Relaxed structures: NaO3Br

In NaO3Br, a fraction x of the Br atoms was replaced by I. Every composition used one cell of 20 atoms with 4 of these sites, and the atoms and the lattice relaxed.

NaO3Br (P213), relaxed in PBE+D4 (CP2K):
{"group": "P2_13", "cell": {"a": 6.773}, "sites": [["Br", "4a", 0.093, 0.593, 0.907], ["Na", "4a", 0.0751, 0.0751, 0.0751], ["O", "12b", 0.0122, 0.2168, 0.3988]]}

NaO3I (P213), relaxed in PBE+D4 (CP2K):
{"group": "P2_13", "cell": {"a": 6.858}, "sites": [["I", "4a", 0.1097, 0.6097, 0.8903], ["Na", "4a", 0.0772, 0.0772, 0.0772], ["O", "12b", 0.0178, 0.231, 0.3948]]}
